Trigonal In2B2N3P from first principles

The starting structure is that of BN (F-43m), with 1/2 of the B replaced by In and 1/4 of the N replaced by P in one ordered arrangement.

We optimised the atoms and lattice with plane-wave r2SCAN+rVV10 in VASP, keeping the symmetry.

Computing times, on virtual CPUs of a shared AMD EPYC server
Method | k-points | One run
r2SCAN+rVV10 (VASP) | 15×15×15 | 4.5 min on 16 CPUs
MS-B86bl (VASP) | 15×15×15 | 9.2 min on 6 CPUs
One run is the wall time to compute the 8-atom cell from scratch, at fixed geometry with those k-points, plus any analysis of its bands, orbitals and charges, which differs between methods.

A machine-learned potential finds that this structure, once disturbed, distorts and gains at least 441 meV per atom. The formation energy's elemental references include orthorhombic P. The density of states is a broadened average over interpolated bands, and can be 20% or more from the value at the Fermi level itself. A review of the runs doubts the density of states, as the average over energy may be far from the value at the Fermi level itself, and can even change the other way.

The crystal is trigonal (R3m). Its primitive cell in extended XYZ format, in Å:
8
Lattice="1.4354 2.4862 0 -1.4354 2.4862 0 0 -1.6575 13.1862" pbc="T T T"
B 0 0 0.889
B 0 3.315 2.961
N 0 1.657 0.398
N 0 3.315 4.434
N 0 0 2.417
P 0 1.657 8.14
In 0 0 11.382
In 0 1.657 5.641

Method | Formation energy (eV/atom) | Volume per atom (Å³) | Density of states at E_F (states/eV per atom)
r2SCAN+rVV10 | −0.073 | 11.76 | 0.21

It has no band gap in r2SCAN+rVV10.